Hg8WSSe6 (P3m1)

This crystal was modelled from In8TeSSe6 (P3m1; itself made from InSe by substitution) by replacing Te by W, then replacing In by Hg.

Structure relaxed by rVV10 in a DFT program. Also run on that structure: r2SCAN.

Computing times, on virtual CPUs of a shared Intel Xeon (Granite Rapids) server
Method | k-points | One run
rVV10 | 9×9×1 | 3.2 min on 2 CPUs
r2SCAN | 9×9×1 | 3.5 min on 2 CPUs
One run is the wall time to compute the 16-atom cell from scratch, at fixed geometry with those k-points, plus any analysis of its bands, orbitals and charges, which differs between methods.

An atom moved by 1.4 Å as the cell relaxed, so its bonds may not be those that it was built with. A machine-learned potential finds that this structure, once disturbed, distorts and gains at least 160 meV per atom. The formation energy's elemental references include the S8 molecule. The density of states is a broadened average over interpolated bands, and can be 20% or more from the value at the Fermi level itself. The geometry comes from the rVV10 functional, which tends to make lattice constants too large, by up to about 3%.

The crystal is trigonal (P3m1). Its primitive cell in POSCAR format:
Hg8WSSe6
1.0
4.3635 0 0
-2.1818 3.7789 0
0 0 30.4133
S Se Hg W
1 6 8 1
Direct
0.6667 0.3333 0.4269
0.6667 0.3333 0.269
0 0 0.0371
0.6667 0.3333 0.792
0 0 0.5474
0 0 0.6975
0.6667 0.3333 0.9392
0.6667 0.3333 0.1583
0 0 0.4582
0 0 0.3592
0.6667 0.3333 0.0601
0.6667 0.3333 0.6738
0 0 0.9173
0 0 0.8154
0.6667 0.3333 0.5782
0 0 0.2705

Method | Formation energy (eV/atom) | Volume per atom (Å³) | Density of states within 0.4 eV of E_F (states/eV per atom)
rVV10 | 0.239 | 31.34 | 0.45
r2SCAN | n/a | n/a | 0.36

It has no band gap in rVV10, and the states at the Fermi level are mainly W d and Se p.

In rVV10 it is unstable against its elements.